Relaxed structures: Hf4RhAu

In Hf4RhAu, every Au atom was replaced by Cu, Pd or Ag. Each began in the structure of Hf4RhAu, and the atoms and the lattice relaxed within its symmetry.

Hf4RhAu (P4/mmm), relaxed in LDA (VASP):
{"group": "P4/mmm", "cell": {"a": 3.196, "c": 10.862}, "sites": [["Au", "1d", 0.5, 0.5, 0.5], ["Hf", "2g", 0, 0, 0.3313], ["Hf", "2h", 0.5, 0.5, 0.1487], ["Rh", "1a", 0, 0, 0]]}

Hf4RhAu (P4/mmm), relaxed in MS0 (VASP):
{"group": "P4/mmm", "cell": {"a": 3.213, "c": 11.043}, "sites": [["Au", "1d", 0.5, 0.5, 0.5], ["Hf", "2g", 0, 0, 0.3325], ["Hf", "2h", 0.5, 0.5, 0.1497], ["Rh", "1a", 0, 0, 0]]}

Hf4RhAu (P4/mmm), relaxed in r2SCAN+SOC (our DFT code):
{"group": "P4/mmm", "cell": {"a": 3.236, "c": 11.114}, "sites": [["Au", "1d", 0.5, 0.5, 0.5], ["Hf", "2g", 0, 0, 0.332], ["Hf", "2h", 0.5, 0.5, 0.1489], ["Rh", "1a", 0, 0, 0]]}

Hf4RhAu (P4/mmm), relaxed in HSE06 (our DFT code):
{"group": "P4/mmm", "cell": {"a": 3.222, "c": 11.357}, "sites": [["Au", "1d", 0.5, 0.5, 0.5], ["Hf", "2g", 0, 0, 0.3298], ["Hf", "2h", 0.5, 0.5, 0.1485], ["Rh", "1a", 0, 0, 0]]}

Hf4RhCu (P4/mmm), relaxed in LDA (VASP):
{"group": "P4/mmm", "cell": {"a": 3.159, "c": 10.607}, "sites": [["Cu", "1d", 0.5, 0.5, 0.5], ["Hf", "2g", 0, 0, 0.3431], ["Hf", "2h", 0.5, 0.5, 0.1542], ["Rh", "1a", 0, 0, 0]]}

Hf4RhCu (P4/mmm), relaxed in r2SCAN+SOC (our DFT code):
{"group": "P4/mmm", "cell": {"a": 3.205, "c": 10.86}, "sites": [["Cu", "1d", 0.5, 0.5, 0.5], ["Hf", "2g", 0, 0, 0.3422], ["Hf", "2h", 0.5, 0.5, 0.1536], ["Rh", "1a", 0, 0, 0]]}

Hf4RhPd (P4/mmm), relaxed in PBEsol (our DFT code):
{"group": "P4/mmm", "cell": {"a": 3.24, "c": 10.578}, "sites": [["Hf", "2g", 0, 0, 0.3401], ["Hf", "2h", 0.5, 0.5, 0.1534], ["Pd", "1d", 0.5, 0.5, 0.5], ["Rh", "1a", 0, 0, 0]]}

Hf4RhPd (P4/mmm), relaxed in LDA (VASP):
{"group": "P4/mmm", "cell": {"a": 3.214, "c": 10.42}, "sites": [["Hf", "2g", 0, 0, 0.3403], ["Hf", "2h", 0.5, 0.5, 0.1538], ["Pd", "1d", 0.5, 0.5, 0.5], ["Rh", "1a", 0, 0, 0]]}

Hf4RhPd (P4/mmm), relaxed in r2SCAN+SOC (our DFT code):
{"group": "P4/mmm", "cell": {"a": 3.247, "c": 10.757}, "sites": [["Hf", "2g", 0, 0, 0.3397], ["Hf", "2h", 0.5, 0.5, 0.1532], ["Pd", "1d", 0.5, 0.5, 0.5], ["Rh", "1a", 0, 0, 0]]}

Hf4RhPd (P4/mmm), relaxed in HSE06 (our DFT code):
{"group": "P4/mmm", "cell": {"a": 3.244, "c": 10.896}, "sites": [["Hf", "2g", 0, 0, 0.3393], ["Hf", "2h", 0.5, 0.5, 0.153], ["Pd", "1d", 0.5, 0.5, 0.5], ["Rh", "1a", 0, 0, 0]]}

Hf4RhAg (P4/mmm), relaxed in PBEsol (our DFT code):
{"group": "P4/mmm", "cell": {"a": 3.211, "c": 11.116}, "sites": [["Ag", "1d", 0.5, 0.5, 0.5], ["Hf", "2g", 0, 0, 0.3279], ["Hf", "2h", 0.5, 0.5, 0.1475], ["Rh", "1a", 0, 0, 0]]}

Hf4RhAg (P4/mmm), relaxed in LDA (VASP):
{"group": "P4/mmm", "cell": {"a": 3.182, "c": 10.968}, "sites": [["Ag", "1d", 0.5, 0.5, 0.5], ["Hf", "2g", 0, 0, 0.3285], ["Hf", "2h", 0.5, 0.5, 0.1478], ["Rh", "1a", 0, 0, 0]]}

Hf4RhAg (P4/mmm), relaxed in MS0 (VASP):
{"group": "P4/mmm", "cell": {"a": 3.206, "c": 11.166}, "sites": [["Ag", "1d", 0.5, 0.5, 0.5], ["Hf", "2g", 0, 0, 0.3278], ["Hf", "2h", 0.5, 0.5, 0.1481], ["Rh", "1a", 0, 0, 0]]}

Hf4RhAg (P4/mmm), relaxed in r2SCAN+SOC (our DFT code):
{"group": "P4/mmm", "cell": {"a": 3.231, "c": 11.219}, "sites": [["Ag", "1d", 0.5, 0.5, 0.5], ["Hf", "2g", 0, 0, 0.3275], ["Hf", "2h", 0.5, 0.5, 0.1474], ["Rh", "1a", 0, 0, 0]]}

Hf4RhAg (P4/mmm), relaxed in HSE06 (our DFT code):
{"group": "P4/mmm", "cell": {"a": 3.221, "c": 11.459}, "sites": [["Ag", "1d", 0.5, 0.5, 0.5], ["Hf", "2g", 0, 0, 0.3248], ["Hf", "2h", 0.5, 0.5, 0.1467], ["Rh", "1a", 0, 0, 0]]}

Hf4RhCu (P4/mmm), held on the lattice of Hf4RhAu, relaxed in r2SCAN (our DFT code):
{"group": "P4/mmm", "cell": {"a": 3.24, "c": 11.129}, "sites": [["Cu", "1d", 0.5, 0.5, 0.5], ["Hf", "2g", 0, 0, 0.3406], ["Hf", "2h", 0.5, 0.5, 0.1522], ["Rh", "1a", 0, 0, 0]]}

Hf4RhCu (P4/mmm), held on the lattice of Hf4RhAu, relaxed in PBEsol (our DFT code):
{"group": "P4/mmm", "cell": {"a": 3.221, "c": 11.003}, "sites": [["Cu", "1d", 0.5, 0.5, 0.5], ["Hf", "2g", 0, 0, 0.341], ["Hf", "2h", 0.5, 0.5, 0.1524], ["Rh", "1a", 0, 0, 0]]}

Hf4RhCu (P4/mmm), held on the lattice of Hf4RhAu, relaxed in LDA (VASP):
{"group": "P4/mmm", "cell": {"a": 3.196, "c": 10.862}, "sites": [["Cu", "1d", 0.5, 0.5, 0.5], ["Hf", "2g", 0, 0, 0.3415], ["Hf", "2h", 0.5, 0.5, 0.1527], ["Rh", "1a", 0, 0, 0]]}

Hf4RhCu (P4/mmm), held on the lattice of Hf4RhAu, relaxed in r2SCAN+SOC (our DFT code):
{"group": "P4/mmm", "cell": {"a": 3.236, "c": 11.114}, "sites": [["Cu", "1d", 0.5, 0.5, 0.5], ["Hf", "2g", 0, 0, 0.3408], ["Hf", "2h", 0.5, 0.5, 0.1524], ["Rh", "1a", 0, 0, 0]]}

Hf4RhCu (P4/mmm), held on the lattice of Hf4RhAu, relaxed in HSE06 (our DFT code):
{"group": "P4/mmm", "cell": {"a": 3.222, "c": 11.359}, "sites": [["Cu", "1d", 0.5, 0.5, 0.5], ["Hf", "2g", 0, 0, 0.3381], ["Hf", "2h", 0.5, 0.5, 0.1516], ["Rh", "1a", 0, 0, 0]]}
